Relaxed structures: Al4P2AsSb

One point defect at a time was put into Al4P2AsSb: P vacancy (site 1 of 2); Al-on-As antisite; As-on-Sb antisite. The perfect cell has 40 atoms. Its lattice was held, and the atoms relaxed.

Al4P2AsSb (I-4), relaxed in r2SCAN (VASP):
{"group": "I-4", "cell": {"a": 5.702, "c": 11.354}, "sites": [["Al", "8g", 0.2253, 0.7625, 0.8703], ["As", "2c", 0, 0.5, 0.25], ["P", "2a", 0, 0, 0], ["P", "2d", 0, 0.5, 0.75], ["Sb", "2b", 0, 0, 0.5]]}

A neutral P vacancy (site 1 of 2) in Al4P2AsSb (I-4), 40-atom cell, spin-polarized, relaxed in r2SCAN (VASP):
{"group": "I-4", "cell": {"a": 12.749, "c": 11.354}, "sites": [["Al", "8g", 0.041, 0.1114, 0.1423], ["Al", "8g", 0.0472, 0.646, 0.3717], ["Al", "8g", 0.0501, 0.167, 0.6244], ["Al", "8g", 0.0585, 0.6524, 0.8706], ["Al", "8g", 0.2369, 0.2536, 0.3717], ["As", "2d", 0, 0.5, 0.75], ["As", "8g", 0.1031, 0.8009, 0.2558], ["P", "2c", 0, 0.5, 0.25], ["P", "8g", 0.0959, 0.3068, 0.4972], ["P", "8g", 0.0992, 0.798, 0.7446], ["Sb", "2b", 0, 0, 0.5], ["Sb", "8g", 0.0962, 0.2794, 0.006]]}

A neutral P vacancy (site 1 of 2) in Al4P2AsSb (I-4), 40-atom cell, spin-polarized, relaxed in PBEsol (GPAW):
{"group": "I-4", "cell": {"a": 12.742, "c": 11.343}, "sites": [["Al", "8g", 0.0398, 0.1066, 0.1423], ["Al", "8g", 0.049, 0.6451, 0.3724], ["Al", "8g", 0.0499, 0.1675, 0.6241], ["Al", "8g", 0.0576, 0.6531, 0.8709], ["Al", "8g", 0.2367, 0.2541, 0.372], ["As", "2d", 0, 0.5, 0.75], ["As", "8g", 0.1027, 0.8009, 0.256], ["P", "2c", 0, 0.5, 0.25], ["P", "8g", 0.0952, 0.308, 0.4969], ["P", "8g", 0.0996, 0.798, 0.7446], ["Sb", "2b", 0, 0, 0.5], ["Sb", "8g", 0.0959, 0.276, 0.0071]]}

A neutral Al-on-As antisite in Al4P2AsSb (I-4), 40-atom cell, relaxed in r2SCAN (VASP):
{"group": "I-4", "cell": {"a": 12.749, "c": 11.354}, "sites": [["Al", "2c", 0, 0.5, 0.25], ["Al", "8g", 0.0361, 0.6483, 0.8731], ["Al", "8g", 0.0427, 0.1419, 0.6275], ["Al", "8g", 0.052, 0.1604, 0.1304], ["Al", "8g", 0.0703, 0.6615, 0.3614], ["Al", "8g", 0.2357, 0.2476, 0.8708], ["As", "8g", 0.1034, 0.7955, 0.751], ["P", "2b", 0, 0, 0.5], ["P", "2d", 0, 0.5, 0.75], ["P", "8g", 0.1015, 0.8123, 0.2487], ["P", "8g", 0.1015, 0.2994, 0.0029], ["Sb", "2a", 0, 0, 0], ["Sb", "8g", 0.097, 0.3033, 0.4943]]}

A neutral Al-on-As antisite in Al4P2AsSb (I-4), 40-atom cell, relaxed in PBEsol (GPAW):
{"group": "I-4", "cell": {"a": 12.742, "c": 11.343}, "sites": [["Al", "2c", 0, 0.5, 0.25], ["Al", "8g", 0.036, 0.6479, 0.8735], ["Al", "8g", 0.0421, 0.1429, 0.6266], ["Al", "8g", 0.0522, 0.1601, 0.1304], ["Al", "8g", 0.0707, 0.6617, 0.3605], ["Al", "8g", 0.2356, 0.2468, 0.8711], ["As", "8g", 0.1038, 0.7947, 0.751], ["P", "2b", 0, 0, 0.5], ["P", "2d", 0, 0.5, 0.75], ["P", "8g", 0.1013, 0.8135, 0.2488], ["P", "8g", 0.1017, 0.2995, 0.0033], ["Sb", "2a", 0, 0, 0], ["Sb", "8g", 0.0965, 0.3039, 0.4933]]}

A neutral As-on-Sb antisite in Al4P2AsSb (I-4), 40-atom cell, relaxed in r2SCAN (VASP):
{"group": "I-4", "cell": {"a": 12.749, "c": 11.354}, "sites": [["Al", "8g", 0.0365, 0.6501, 0.371], ["Al", "8g", 0.0478, 0.1538, 0.622], ["Al", "8g", 0.0499, 0.1378, 0.1302], ["Al", "8g", 0.0639, 0.6506, 0.8686], ["Al", "8g", 0.2394, 0.2506, 0.3688], ["As", "2b", 0, 0, 0.5], ["As", "2d", 0, 0.5, 0.75], ["As", "8g", 0.0989, 0.8016, 0.253], ["P", "2a", 0, 0, 0], ["P", "2c", 0, 0.5, 0.25], ["P", "8g", 0.0991, 0.8018, 0.7471], ["P", "8g", 0.1011, 0.2974, 0.5002], ["Sb", "8g", 0.0986, 0.3006, 0.9997]]}

A neutral As-on-Sb antisite in Al4P2AsSb (I-4), 40-atom cell, relaxed in PBEsol (GPAW):
{"group": "I-4", "cell": {"a": 12.742, "c": 11.343}, "sites": [["Al", "8g", 0.0365, 0.65, 0.3712], ["Al", "8g", 0.0477, 0.154, 0.6221], ["Al", "8g", 0.0502, 0.138, 0.13], ["Al", "8g", 0.0638, 0.6508, 0.8687], ["Al", "8g", 0.2396, 0.2505, 0.3689], ["As", "2b", 0, 0, 0.5], ["As", "2d", 0, 0.5, 0.75], ["As", "8g", 0.0989, 0.8016, 0.253], ["P", "2a", 0, 0, 0], ["P", "2c", 0, 0.5, 0.25], ["P", "8g", 0.099, 0.8017, 0.7471], ["P", "8g", 0.1013, 0.2975, 0.5003], ["Sb", "8g", 0.0986, 0.3007, 0.9997]]}
